Relaxed structures from a DFT study of InP (F-43m) with Se on 1.56% of the P sites (3.1×10²⁰ cm⁻³); periodic array of neutral dopants, at the undoped r2SCAN+rVV10 lattice

They can include metastable forms, forms that only their symmetry keeps from distorting, and reference structures, such as a clean host or a free molecule. Many lattices were held, and may come from another functional.

A doped cell (64 In, 63 P and 1 Se atoms), relaxed in r2SCAN on the undoped crystal's lattice:
128
Lattice="0 11.7714 11.7714 11.7714 0 11.7714 11.7714 11.7714 0" pbc="T T T"
In 2.941 2.941 0.018
In 5.886 5.886 0.001
In 8.828 8.828 0.001
In 11.773 11.773 0.018
P 1.471 1.471 1.48
P 4.417 4.417 1.474
P 7.357 7.357 1.471
P 10.298 10.298 1.474
In 5.883 2.943 2.945
In 2.943 5.883 2.945
In 8.828 5.886 2.942
In 5.886 8.828 2.942
In 11.771 8.831 2.945
In 8.831 11.771 2.945
In 14.716 11.769 2.948
In 11.769 14.716 2.948
P 4.413 1.473 4.416
P 1.473 4.413 4.416
P 7.355 4.417 4.412
P 4.417 7.355 4.412
P 10.298 7.359 4.412
P 7.359 10.298 4.412
P 13.241 10.302 4.416
P 10.302 13.241 4.416
In 8.81 2.941 5.887
In 5.883 5.883 5.886
In 11.773 5.904 5.887
In 2.941 8.81 5.887
In 8.831 8.831 5.886
In 14.716 8.834 5.884
In 5.904 11.773 5.887
In 11.773 11.773 5.888
In 17.652 11.769 5.884
In 8.834 14.716 5.884
In 14.712 14.712 5.888
In 11.769 17.652 5.884
P 10.285 4.429 7.341
P 4.429 10.285 7.341
P 7.348 1.471 7.357
P 4.413 4.413 7.356
P 1.471 7.348 7.357
P 7.357 7.357 7.35
P 13.243 7.366 7.357
P 10.302 10.302 7.356
P 16.184 10.302 7.359
P 7.366 13.243 7.357
P 13.243 13.243 7.357
P 10.302 16.184 7.359
In 8.818 5.896 8.833
In 14.713 5.904 8.827
In 5.896 8.818 8.833
In 11.769 8.834 8.831
In 17.654 8.831 8.829
In 8.834 11.769 8.831
In 14.712 11.773 8.827
In 20.582 11.773 8.827
In 5.904 14.713 8.827
In 11.773 14.712 8.827
In 17.652 14.716 8.831
In 8.831 17.654 8.829
In 14.716 17.652 8.831
In 11.773 20.582 8.827
In 11.676 3.038 8.924
In 3.038 11.676 8.924
P 10.285 1.456 10.315
P 7.356 4.414 10.299
P 13.259 4.429 10.315
P 4.414 7.356 10.299
P 10.301 7.358 10.299
P 16.188 7.359 10.302
P 1.456 10.285 10.315
P 7.358 10.301 10.299
P 13.244 10.302 10.298
P 19.126 10.298 10.302
P 10.302 13.244 10.298
P 16.184 13.241 10.298
P 4.429 13.259 10.315
P 7.359 16.188 10.302
P 13.241 16.184 10.298
P 10.298 19.126 10.302
In 5.886 5.886 11.772
In 11.767 5.896 11.782
In 8.828 8.828 11.772
In 14.714 8.831 11.769
In 5.896 11.767 11.782
In 11.769 11.769 11.766
In 17.654 11.771 11.769
In 8.831 14.714 11.769
In 14.716 14.716 11.766
In 20.59 14.719 11.782
In 11.771 17.654 11.769
In 14.719 20.59 11.782
P 10.301 4.414 13.244
P 7.357 7.357 13.243
P 13.25 7.357 13.243
P 4.414 10.301 13.244
P 10.301 10.301 13.242
P 16.188 10.298 13.241
P 7.357 13.25 13.243
P 13.243 13.243 13.234
P 19.129 13.236 13.243
P 10.298 16.188 13.241
P 16.185 16.185 13.242
P 13.236 19.129 13.243
In 8.828 5.886 14.714
In 5.886 8.828 14.714
In 11.767 8.818 14.704
In 8.818 11.767 14.704
In 14.713 11.773 14.696
In 11.773 14.713 14.696
In 17.667 14.719 14.704
In 14.719 17.667 14.704
P 10.301 7.356 16.186
P 7.356 10.301 16.186
P 13.259 10.285 16.171
P 16.2 13.227 16.171
P 10.285 13.259 16.171
P 13.227 16.2 16.171
P 19.129 16.185 16.186
P 16.185 19.129 16.186
In 11.676 11.676 17.562
In 14.809 14.809 17.562
In 17.667 17.667 17.653
In 20.59 20.59 17.653
P 10.285 10.285 19.144
Se 13.243 13.243 19.129
P 16.2 16.2 19.144
P 19.129 19.129 19.136
